Relaxed structures: Ti3AlO6

One point defect at a time was put into Ti3AlO6: Ti vacancy (site 1 of 3); Ti vacancy (site 3 of 3). The perfect cell has 40 atoms. Its lattice was held, and the atoms relaxed.

A neutral Ti vacancy (site 1 of 3) in Ti3AlO6 (R3), 40-atom cell, relaxed in PBEsol (VASP):
{"group": "R3", "cell": {"a": 9.983, "c": 13.665}, "sites": [["Al", "3a", 0, 0, 0.8402], ["Al", "9b", 0.0012, 0.5011, 0.8501], ["O", "9b", 0.0001, 0.1572, 0.7594], ["O", "9b", 0.0014, 0.3227, 0.5834], ["O", "9b", 0.0033, 0.65, 0.7509], ["O", "9b", 0.0048, 0.8456, 0.2461], ["O", "9b", 0.005, 0.8078, 0.5809], ["O", "9b", 0.0126, 0.1836, 0.0865], ["O", "9b", 0.1666, 0.4815, 0.0868], ["O", "9b", 0.169, 0.1566, 0.9153], ["Ti", "3a", 0, 0, 0.1456], ["Ti", "3a", 0, 0, 0.3466], ["Ti", "9b", 0.0031, 0.5012, 0.6471], ["Ti", "9b", 0.0037, 0.5039, 0.1516], ["Ti", "9b", 0.0202, 0.5105, 0.3478]]}

A neutral Ti vacancy (site 3 of 3) in Ti3AlO6 (R3), 40-atom cell, relaxed in PBEsol (VASP):
{"group": "R3", "cell": {"a": 9.983, "c": 13.665}, "sites": [["Al", "3a", 0, 0, 0.8526], ["Al", "9b", 0.1654, 0.3349, 0.1818], ["O", "9b", 0.003, 0.1506, 0.7557], ["O", "9b", 0.003, 0.3265, 0.5848], ["O", "9b", 0.0045, 0.8268, 0.5816], ["O", "9b", 0.0067, 0.838, 0.2408], ["O", "9b", 0.0147, 0.1774, 0.0848], ["O", "9b", 0.0183, 0.68, 0.0847], ["O", "9b", 0.1525, 0.467, 0.089], ["O", "9b", 0.1694, 0.1634, 0.9154], ["Ti", "3a", 0, 0, 0.1572], ["Ti", "3a", 0, 0, 0.6507], ["Ti", "9b", 0.0023, 0.4975, 0.1503], ["Ti", "9b", 0.1657, 0.8293, 0.6806], ["Ti", "9b", 0.1696, 0.8202, 0.9817]]}
